Computed properties of CdMnOTe (P3m1)

This crystal was built from CdMnSTe (P3m1; itself made from CdTe by substitution) by replacing S by O.

Method
Structure relaxed by PBE in the program Quantum ESPRESSO. Also run on that structure: BLYP (VASP).

Computing times, on virtual CPUs of a shared server
Method | k-points | One run
PBE (Quantum ESPRESSO) | 11×11×6 | 3 min on 16 CPUs
BLYP (VASP) | 11×11×6 | not given
One run is the wall time to compute the 4-atom cell from scratch, at fixed geometry with those k-points, plus any analysis of its bands, orbitals and charges, which differs between methods.

The density of states is a broadened average over interpolated bands, and can be 20% or more from the value at the Fermi level itself. The formation energy's elemental references include antiferromagnetic fcc Mn. The Fermi velocity is from interpolated bands, which at times puts it 10 to 20% too low. The spins were started parallel, and another order may lie lower.

Structure
The crystal is trigonal (P3m1). Its primitive cell in JSON:
{"lattice_angstrom": [[3.9792, 0.0, 0.0], [-1.9896, 3.4461, 0.0], [0.0, 0.0, 6.7614]], "species": ["O", "Mn", "Cd", "Te"], "fractional": [[0.3333, 0.6667, 0.3612], [0.3333, 0.6667, 0.078], [0.6667, 0.3333, 0.4418], [0.6667, 0.3333, 0.869]]}

Properties
Property | PBE | BLYP
Formation energy (eV/atom) | −0.584 | n/a
Spin moment per atom (μB) | 1.15 | 1.15
Volume per atom (Å³) | 23.18 | n/a
Density of states at E_F (states/eV per atom) | 0.23 | 0.36
Mean Fermi velocity (10⁵ m/s) | 4.0 | 2.8

It has no band gap in PBE, and the states at the Fermi level are mainly Te p and Mn d.